Relaxed structures: MgMn5Ir2

In MgMn5Ir2, every Mg atom was replaced by Ca or Zn. Each began in the structure of MgMn5Ir2, and the atoms and the lattice relaxed within its symmetry.

ZnMn5Ir2 (Amm2), held on the lattice of MgMn5Ir2, spin-polarized, relaxed in PBE (VASP) (doubtful):
{"group": "Amm2", "cell": {"a": 4.308, "b": 5.303, "c": 9.34}, "sites": [["Ir", "2a", 0, 0, 0.6631], ["Ir", "2b", 0.5, 0, 0.3358], ["Mn", "2b", 0.5, 0, 0.8355], ["Mn", "4d", 0, 0.2444, 0.4162], ["Mn", "4e", 0.5, 0.2423, 0.5849], ["Zn", "2a", 0, 0, 0.1634]]}
